Relaxed structures: CuCo2Ge2

Superlattices of CuCo2Ge2 and CuNi2Ge2 were built with (100) interfaces. Each has n planes of Co and then n of Ni, and n was varied. Indices refer to the conventional cell of the ordered crystal (Pmma). Each stands free: its atoms and lattice relaxed, so the two kinds of layer share one in-plane lattice. The two pure crystals are given unstrained, in the same structure.

CuCoNiGe2 (Pm), 4 + 4 superlattice, relaxed in PBE (doubtful: the result may have an error that comes from the set-up or the analysis):
{"group": "Pm", "cell": {"a": 6.755, "b": 3.874, "c": 10.041, "beta": 90.14}, "sites": [["Co", "1b", 0.1642, 0.5, 0.125], ["Co", "1b", 0.5015, 0.5, 0.7514], ["Co", "1b", 0.504, 0.5, 0.0006], ["Co", "1b", 0.8392, 0.5, 0.8751], ["Cu", "1a", 0.0022, 0, 0.9998], ["Cu", "1a", 0.0025, 0, 0.7489], ["Cu", "1a", 0.9967, 0, 0.2507], ["Cu", "1a", 0.9975, 0, 0.4999], ["Ge", "1a", 0.3744, 0, 0.1191], ["Ge", "1a", 0.3824, 0, 0.6305], ["Ge", "1a", 0.618, 0, 0.3745], ["Ge", "1a", 0.6262, 0, 0.8766], ["Ge", "1b", 0.1864, 0.5, 0.3714], ["Ge", "1b", 0.1959, 0.5, 0.8772], ["Ge", "1b", 0.8077, 0.5, 0.629], ["Ge", "1b", 0.8099, 0.5, 0.1219], ["Ni", "1b", 0.1653, 0.5, 0.6244], ["Ni", "1b", 0.4963, 0.5, 0.4997], ["Ni", "1b", 0.4987, 0.5, 0.249], ["Ni", "1b", 0.8308, 0.5, 0.3754]]}
